Relaxed structures: CoNi2Cu

One point defect at a time was put into CoNi2Cu: Co vacancy; Ni-on-Co antisite; Co-on-Cu antisite. The perfect cell has 32 atoms. Its lattice was held, and the atoms relaxed.

CoNi2Cu (P4/mmm), spin-polarized, relaxed in r2SCAN:
{"group": "P4/mmm", "cell": {"a": 2.482, "c": 6.986}, "sites": [["Co", "1a", 0, 0, 0], ["Cu", "1b", 0, 0, 0.5], ["Ni", "2h", 0.5, 0.5, 0.2434]]}

A neutral Co vacancy in CoNi2Cu (P4/mmm), 32-atom cell, spin-polarized, relaxed in r2SCAN:
{"group": "I4/mmm", "cell": {"a": 7.022, "c": 13.972}, "sites": [["Co", "2b", 0, 0, 0.5], ["Co", "4c", 0, 0.5, 0], ["Co", "8h", 0.2474, 0.2474, 0], ["Cu", "4d", 0, 0.5, 0.25], ["Cu", "4e", 0, 0, 0.2496], ["Cu", "8f", 0.25, 0.25, 0.25], ["Ni", "16n", 0, 0.2459, 0.1196], ["Ni", "16n", 0, 0.2505, 0.379]]}

A neutral Co vacancy in CoNi2Cu (P4/mmm), 32-atom cell, spin-polarized, relaxed in PBEsol:
{"group": "I4/mmm", "cell": {"a": 6.983, "c": 13.913}, "sites": [["Co", "2b", 0, 0, 0.5], ["Co", "4c", 0, 0.5, 0], ["Co", "8h", 0.2497, 0.2497, 0], ["Cu", "4d", 0, 0.5, 0.25], ["Cu", "4e", 0, 0, 0.2491], ["Cu", "8f", 0.25, 0.25, 0.25], ["Ni", "16n", 0, 0.2456, 0.1188], ["Ni", "16n", 0, 0.2508, 0.3787]]}

A neutral Ni-on-Co antisite in CoNi2Cu (P4/mmm), 32-atom cell, spin-polarized, relaxed in r2SCAN:
{"group": "I4/mmm", "cell": {"a": 7.022, "c": 13.972}, "sites": [["Co", "2b", 0, 0, 0.5], ["Co", "4c", 0, 0.5, 0], ["Co", "8h", 0.2489, 0.2489, 0.5], ["Cu", "4d", 0, 0.5, 0.25], ["Cu", "4e", 0, 0, 0.2497], ["Cu", "8f", 0.25, 0.25, 0.25], ["Ni", "2a", 0, 0, 0], ["Ni", "16n", 0, 0.2498, 0.1214], ["Ni", "16n", 0, 0.2499, 0.3782]]}

A neutral Ni-on-Co antisite in CoNi2Cu (P4/mmm), 32-atom cell, spin-polarized, relaxed in PBEsol:
{"group": "I4/mmm", "cell": {"a": 6.983, "c": 13.913}, "sites": [["Co", "2b", 0, 0, 0.5], ["Co", "4c", 0, 0.5, 0], ["Co", "8h", 0.2491, 0.2491, 0.5], ["Cu", "4d", 0, 0.5, 0.25], ["Cu", "4e", 0, 0, 0.2499], ["Cu", "8f", 0.25, 0.25, 0.25], ["Ni", "2a", 0, 0, 0], ["Ni", "16n", 0, 0.25, 0.1213], ["Ni", "16n", 0, 0.2501, 0.3787]]}

A neutral Co-on-Cu antisite in CoNi2Cu (P4/mmm), 32-atom cell, spin-polarized, relaxed in r2SCAN:
{"group": "I4/mmm", "cell": {"a": 7.022, "c": 13.972}, "sites": [["Co", "2b", 0, 0, 0.5], ["Co", "4d", 0, 0.5, 0.25], ["Co", "4e", 0, 0, 0.25], ["Co", "8f", 0.25, 0.25, 0.25], ["Cu", "2a", 0, 0, 0], ["Cu", "4c", 0, 0.5, 0], ["Cu", "8h", 0.2485, 0.2485, 0], ["Ni", "16n", 0, 0.2484, 0.3733], ["Ni", "16n", 0, 0.25, 0.1285]]}

A neutral Co-on-Cu antisite in CoNi2Cu (P4/mmm), 32-atom cell, spin-polarized, relaxed in PBEsol:
{"group": "I4/mmm", "cell": {"a": 6.983, "c": 13.913}, "sites": [["Co", "2b", 0, 0, 0.5], ["Co", "4d", 0, 0.5, 0.25], ["Co", "4e", 0, 0, 0.2494], ["Co", "8f", 0.25, 0.25, 0.25], ["Cu", "2a", 0, 0, 0], ["Cu", "4c", 0, 0.5, 0], ["Cu", "8h", 0.25, 0.25, 0.5], ["Ni", "16n", 0, 0.2479, 0.3726], ["Ni", "16n", 0, 0.2504, 0.1288]]}
